Hexagonal Mo2Ru3Ni from first principles

The starting structure is that of Ru (P6_3/mmc), with 1/6 of the Ru replaced by Ni and 1/3 of the Ru replaced by Mo in one ordered arrangement.

Method
We optimised the atoms and lattice with plane-wave PBEsol, keeping the symmetry. We then ran the hybrid HSE06 on the result. For comparison we relaxed it with the machine-learned potential MACE-MPA-0 and r2SCAN.

Computing times, on virtual CPUs of a shared AMD EPYC server
Method | k-points | One run
PBEsol | 15×15×3 | 84 s on 1 CPU
r2SCAN | 15×15×3 | 37 s on 2 CPUs
HSE06 | 14×14×3 | 69 s on 12 CPUs
MACE-MPA-0 | n/a | under 1 s on 1 CPU
One run is the wall time to compute the 6-atom cell from scratch, at fixed geometry with those k-points, plus any analysis of its bands, orbitals and charges, which differs between methods.

HSE06 tends to make a metal's bands too wide and its moments too large, so a GGA is often nearer to measurement. The density of states is a broadened average over interpolated bands, and can be 20% or more from the value at the Fermi level itself. The spins were started parallel, and another order may lie lower.

Structure
{"space_group": "P-6m2 (No. 187)", "abc_angstrom": [2.722, 2.722, 12.726], "angles": [90, 90, 120], "sites": [["Ni", "1e", 0.6667, 0.3333, 0], ["Mo", "2i", 0.6667, 0.3333, 0.3259], ["Ru", "2g", 0, 0, 0.159], ["Ru", "1b", 0, 0, 0.5]]}

Properties
Property | PBEsol | HSE06 | MACE-MPA-0 | r2SCAN
Formation energy (eV/atom) | 0.104 | n/a | 0.077 | n/a
Spin moment per atom (μB) | 0.03 | 0.17 | n/a | 0.15
Volume per atom (Å³) | 13.61 | n/a | 14.09 | n/a
Bulk modulus (GPa) | 286 | n/a | 257 | n/a
Density of states at E_F (states/eV per atom) | 1.15 | 0.60 | n/a | 0.97
Shear modulus (GPa) | 118 | n/a | 89 | n/a

It has no band gap in PBEsol, and the states at the Fermi level are mainly Ru d, Ni d and Mo d. It has none in HSE06 either.

Stability
At 0 K, PBEsol finds no imaginary vibration at the zone centre. In PBEsol it is unstable against its elements.